Relaxed structures: CoNi2Si6

Biaxial strain was applied to CoNi2Si6 in the (001) plane. Positive strain is tensile. Indices refer to the conventional cell of the ordered crystal (Immm). On the cubic axes of the simpler crystal in which Co and Ni aren't told apart, (001) is of the type {110}. The atoms and the rest of the lattice relaxed, so that the only stress is the imposed one.

CoNi2Si6 (Immm), -0.5% biaxial strain in the (001) plane, relaxed in PBEsol:
{"group": "Immm", "cell": {"a": 3.763, "b": 5.305, "c": 11.39}, "sites": [["Co", "2c", 0, 0, 0.5], ["Ni", "4i", 0, 0, 0.1674], ["Si", "4g", 0, 0.2516, 0], ["Si", "8l", 0, 0.2476, 0.335]]}

CoNi2Si6 (Immm), -1% biaxial strain in the (001) plane, relaxed in PBEsol:
{"group": "Immm", "cell": {"a": 3.744, "b": 5.279, "c": 11.431}, "sites": [["Co", "2c", 0, 0, 0.5], ["Ni", "4i", 0, 0, 0.1674], ["Si", "4g", 0, 0.2504, 0], ["Si", "8l", 0, 0.2467, 0.335]]}

CoNi2Si6 (Immm), -1.5% biaxial strain in the (001) plane, relaxed in PBEsol:
{"group": "Immm", "cell": {"a": 3.725, "b": 5.252, "c": 11.472}, "sites": [["Co", "2c", 0, 0, 0.5], ["Ni", "4i", 0, 0, 0.1675], ["Si", "4g", 0, 0.2493, 0], ["Si", "8l", 0, 0.2457, 0.335]]}

CoNi2Si6 (Immm), -1.5% biaxial strain in the (001) plane, relaxed in r2SCAN:
{"group": "Immm", "cell": {"a": 3.723, "b": 5.254, "c": 11.462}, "sites": [["Co", "2c", 0, 0, 0.5], ["Ni", "4i", 0, 0, 0.1675], ["Si", "4g", 0, 0.2494, 0], ["Si", "8l", 0, 0.2457, 0.335]]}

CoNi2Si6 (Immm), -1.5% biaxial strain in the (001) plane, other dimensions held, relaxed in PBEsol:
{"group": "Immm", "cell": {"a": 3.725, "b": 5.252, "c": 11.35}, "sites": [["Co", "2c", 0, 0, 0.5], ["Ni", "4i", 0, 0, 0.1674], ["Si", "4g", 0, 0.2506, 0], ["Si", "8l", 0, 0.2469, 0.3349]]}
